ZrNb2Ga9 (C2/m)

ZrNb2Ga9 was built from ZrTa2Ga9 (C2/m; itself made from TaGa3 by substitution) by replacing Ta by Nb.

The geometry is from PBEsol (GPAW, 550 eV cutoff) under symmetry constraints. Values from the machine-learned potential PET-OMat-S follow a separate relaxation.

Computing times, on virtual CPUs of a shared server
Method | k-points | One run
PBEsol (GPAW) | 6×6×6 | 2.2 min on 8 CPUs
PET-OMat-S | n/a | under 1 s on 1 CPU
One run is the wall time to compute the 12-atom cell from scratch, at fixed geometry with those k-points, plus any analysis of its bands, orbitals and charges, which differs between methods.

The density of states is a broadened average over interpolated bands, and can be 20% or more from the value at the Fermi level itself.

Method | Formation energy (eV/atom) | Volume per atom (Å³) | Bulk modulus (GPa) | Density of states within 0.4 eV of E_F (states/eV per atom)
PBEsol | −0.438 | 15.95 | n/a | 0.23
PET-OMat-S | −0.341 | 16.59 | 112 | n/a

It has no band gap in PBEsol, and the states at the Fermi level are mainly Nb d and Zr d.

At 0 K, PET-OMat-S finds no imaginary vibration in a supercell of 24 atoms.

The crystal is monoclinic (C2/m). Its primitive cell in POSCAR format:
ZrNb2Ga9
1.0
6.9585 -2.6914 -0.0439
6.9585 2.6914 -0.0439
-0.6766 0 5.1149
Ga Zr Nb
9 1 2
Direct
0.5 0.5 0.5
0.9172 0.4178 0.3323
0.749 0.251 0
0.1688 0.1688 0.8363
0.5822 0.0828 0.6677
0.4178 0.9172 0.3323
0.8312 0.8312 0.1637
0.251 0.749 0
0.0828 0.5822 0.6677
0 0 0.5
0.6663 0.6663 0.8309
0.3337 0.3337 0.1691